Relaxed structures: AgGaS2

A uniaxial stress strained AgGaS2 along [100]. Positive strain is tensile. The atoms and the rest of the lattice relaxed, so that the only stress is the imposed one.

AgGaS2 (I-42d), relaxed in SOGGA11 (VASP):
{"group": "I-42d", "cell": {"a": 5.906, "c": 10.145}, "sites": [["Ag", "4a", 0, 0, 0], ["Ga", "4b", 0, 0, 0.5], ["S", "8d", 0.2084, 0.25, 0.625]]}

AgGaS2 (I-42d), relaxed in WC (SIESTA):
{"group": "I-42d", "cell": {"a": 5.692, "c": 10.538}, "sites": [["Ag", "4a", 0, 0, 0], ["Ga", "4b", 0, 0, 0.5], ["S", "8d", 0.2191, 0.25, 0.625]]}

AgGaS2 (I-42d), +1% uniaxial strain along [100], relaxed in HSE06 (VASP):
{"group": "I2_12_12_1", "cell": {"a": 5.747, "b": 5.822, "c": 10.403}, "sites": [["Ag", "4c", 0, 0.25, 0.6239], ["Ga", "4c", 0, 0.25, 0.1255], ["S", "4a", 0.2097, 0, 0.25], ["S", "4b", 0.25, 0.4582, 0]]}

AgGaS2 (I-42d), +1% uniaxial strain along [100], relaxed in PBEsol (VASP):
{"group": "I2_12_12_1", "cell": {"a": 5.628, "b": 5.707, "c": 10.439}, "sites": [["Ag", "4c", 0, 0.25, 0.8761], ["Ga", "4c", 0, 0.25, 0.3744], ["S", "4a", 0.2187, 0.5, 0.25], ["S", "4b", 0.25, 0.033, 0.5]]}

AgGaS2 (I-42d), +1% uniaxial strain along [100], relaxed in r2SCAN (VASP):
{"group": "I2_12_12_1", "cell": {"a": 5.729, "b": 5.807, "c": 10.35}, "sites": [["Ag", "4c", 0, 0.25, 0.8765], ["Ga", "4c", 0, 0.25, 0.3743], ["S", "4a", 0.2118, 0.5, 0.25], ["S", "4b", 0.25, 0.04, 0.5]]}

AgGaS2 (I-42d), +1% uniaxial strain along [100], relaxed in SOGGA11 (VASP):
{"group": "I2_12_12_1", "cell": {"a": 5.871, "b": 5.965, "c": 10.393}, "sites": [["Ag", "4c", 0, 0.25, 0.5927], ["Ga", "4c", 0, 0.25, 0.1311], ["S", "4a", 0.2132, 0, 0.25], ["S", "4b", 0.25, 0.4454, 0]]}

AgGaS2 (I-42d), +1% uniaxial strain along [100], relaxed in WC (SIESTA):
{"group": "I2_12_12_1", "cell": {"a": 5.671, "b": 5.749, "c": 10.489}, "sites": [["Ag", "4c", 0, 0.25, 0.6237], ["Ga", "4c", 0, 0.25, 0.1256], ["S", "4a", 0.2199, 0, 0.25], ["S", "4b", 0.25, 0.4679, 0]]}

AgGaS2 (I-42d), +2% uniaxial strain along [100], relaxed in HSE06 (VASP):
{"group": "I2_12_12_1", "cell": {"a": 5.729, "b": 5.88, "c": 10.352}, "sites": [["Ag", "4c", 0, 0.25, 0.6228], ["Ga", "4c", 0, 0.25, 0.126], ["S", "4a", 0.2101, 0, 0.25], ["S", "4b", 0.25, 0.4573, 0]]}

AgGaS2 (I-42d), +2% uniaxial strain along [100], relaxed in PBEsol (VASP):
{"group": "I2_12_12_1", "cell": {"a": 5.606, "b": 5.764, "c": 10.392}, "sites": [["Ag", "4c", 0, 0.25, 0.6227], ["Ga", "4c", 0, 0.25, 0.1261], ["S", "4a", 0.2194, 0, 0.25], ["S", "4b", 0.25, 0.466, 0]]}

AgGaS2 (I-42d), +2% uniaxial strain along [100], relaxed in r2SCAN (VASP):
{"group": "I2_12_12_1", "cell": {"a": 5.711, "b": 5.865, "c": 10.297}, "sites": [["Ag", "4c", 0, 0.25, 0.6222], ["Ga", "4c", 0, 0.25, 0.1263], ["S", "4a", 0.2124, 0, 0.25], ["S", "4b", 0.25, 0.4589, 0]]}

AgGaS2 (I-42d), +2% uniaxial strain along [100], relaxed in SOGGA11 (VASP):
{"group": "I2_12_12_1", "cell": {"a": 5.854, "b": 6.024, "c": 10.333}, "sites": [["Ag", "4c", 0, 0.25, 0.5912], ["Ga", "4c", 0, 0.25, 0.1316], ["S", "4a", 0.2132, 0, 0.25], ["S", "4b", 0.25, 0.4449, 0]]}

AgGaS2 (I-42d), +2% uniaxial strain along [100], relaxed in WC (SIESTA):
{"group": "I2_12_12_1", "cell": {"a": 5.651, "b": 5.806, "c": 10.44}, "sites": [["Ag", "4c", 0, 0.25, 0.6224], ["Ga", "4c", 0, 0.25, 0.1263], ["S", "4a", 0.2207, 0, 0.25], ["S", "4b", 0.25, 0.4668, 0]]}

AgGaS2 (I-42d), +3% uniaxial strain along [100], relaxed in HSE06 (VASP):
{"group": "I2_12_12_1", "cell": {"a": 5.712, "b": 5.937, "c": 10.301}, "sites": [["Ag", "4c", 0, 0.25, 0.8783], ["Ga", "4c", 0, 0.25, 0.3735], ["S", "4a", 0.2105, 0.5, 0.25], ["S", "4b", 0.25, 0.0437, 0.5]]}

AgGaS2 (I-42d), +3% uniaxial strain along [100], relaxed in PBEsol (VASP):
{"group": "I2_12_12_1", "cell": {"a": 5.585, "b": 5.82, "c": 10.345}, "sites": [["Ag", "4c", 0, 0.25, 0.8785], ["Ga", "4c", 0, 0.25, 0.3733], ["S", "4a", 0.2201, 0.5, 0.25], ["S", "4b", 0.25, 0.0351, 0.5]]}

AgGaS2 (I-42d), +3% uniaxial strain along [100], relaxed in r2SCAN (VASP):
{"group": "I2_12_12_1", "cell": {"a": 5.692, "b": 5.922, "c": 10.246}, "sites": [["Ag", "4c", 0, 0.25, 0.6208], ["Ga", "4c", 0, 0.25, 0.1269], ["S", "4a", 0.2129, 0, 0.25], ["S", "4b", 0.25, 0.4579, 0]]}

AgGaS2 (I-42d), +3% uniaxial strain along [100], relaxed in SOGGA11 (VASP):
{"group": "I2_12_12_1", "cell": {"a": 5.838, "b": 6.083, "c": 10.274}, "sites": [["Ag", "4c", 0, 0.25, 0.9102], ["Ga", "4c", 0, 0.25, 0.3679], ["S", "4a", 0.2132, 0.5, 0.25], ["S", "4b", 0.25, 0.0555, 0.5]]}

AgGaS2 (I-42d), +3% uniaxial strain along [100], relaxed in WC (SIESTA):
{"group": "I2_12_12_1", "cell": {"a": 5.628, "b": 5.862, "c": 10.394}, "sites": [["Ag", "4c", 0, 0.25, 0.6212], ["Ga", "4c", 0, 0.25, 0.1269], ["S", "4a", 0.2215, 0, 0.25], ["S", "4b", 0.25, 0.4657, 0]]}

AgGaS2 (I-42d), +3% uniaxial strain along [100], other dimensions held, relaxed in HSE06 (VASP):
{"group": "I2_12_12_1", "cell": {"a": 5.764, "b": 5.937, "c": 10.453}, "sites": [["Ag", "4c", 0, 0.25, 0.6228], ["Ga", "4c", 0, 0.25, 0.1261], ["S", "4a", 0.2084, 0, 0.25], ["S", "4b", 0.25, 0.4555, 0]]}

AgGaS2 (I-42d), +3% uniaxial strain along [100], other dimensions held, relaxed in PBEsol (VASP):
{"group": "I2_12_12_1", "cell": {"a": 5.65, "b": 5.82, "c": 10.486}, "sites": [["Ag", "4c", 0, 0.25, 0.6228], ["Ga", "4c", 0, 0.25, 0.1261], ["S", "4a", 0.2182, 0, 0.25], ["S", "4b", 0.25, 0.4649, 0]]}

AgGaS2 (I-42d), +3% uniaxial strain along [100], other dimensions held, relaxed in r2SCAN (VASP):
{"group": "I2_12_12_1", "cell": {"a": 5.75, "b": 5.922, "c": 10.401}, "sites": [["Ag", "4c", 0, 0.25, 0.6223], ["Ga", "4c", 0, 0.25, 0.1263], ["S", "4a", 0.2108, 0, 0.25], ["S", "4b", 0.25, 0.4574, 0]]}

AgGaS2 (I-42d), +3% uniaxial strain along [100], other dimensions held, relaxed in SOGGA11 (VASP):
{"group": "I2_12_12_1", "cell": {"a": 5.906, "b": 6.083, "c": 10.15}, "sites": [["Ag", "4c", 0, 0.25, 0.5887], ["Ga", "4c", 0, 0.25, 0.1319], ["S", "4a", 0.2121, 0, 0.25], ["S", "4b", 0.25, 0.4446, 0]]}

AgGaS2 (I-42d), +3% uniaxial strain along [100], other dimensions held, relaxed in WC (SIESTA):
{"group": "I2_12_12_1", "cell": {"a": 5.692, "b": 5.862, "c": 10.537}, "sites": [["Ag", "4c", 0, 0.25, 0.6226], ["Ga", "4c", 0, 0.25, 0.1262], ["S", "4a", 0.2196, 0, 0.25], ["S", "4b", 0.25, 0.4659, 0]]}
